Relaxed structures: TaNbC2

One point defect at a time was put into TaNbC2: C vacancy; Nb vacancy; Ta vacancy. The perfect cell has 28 atoms. Its lattice was held, and the atoms relaxed.

A neutral Ta vacancy in TaNbC2 (R-3m), 28-atom cell, relaxed in r2SCAN (VASP):
{"group": "R-3", "cell": {"a": 8.368, "c": 15.517}, "sites": [["C", "6c", 0, 0, 0.2509], ["C", "18f", 0.0469, 0.2374, 0.416], ["C", "18f", 0.0502, 0.2457, 0.9165], ["Nb", "3b", 0, 0, 0.5], ["Nb", "18f", 0.0537, 0.2309, 0.161], ["Ta", "18f", 0.053, 0.2461, 0.6687]]}
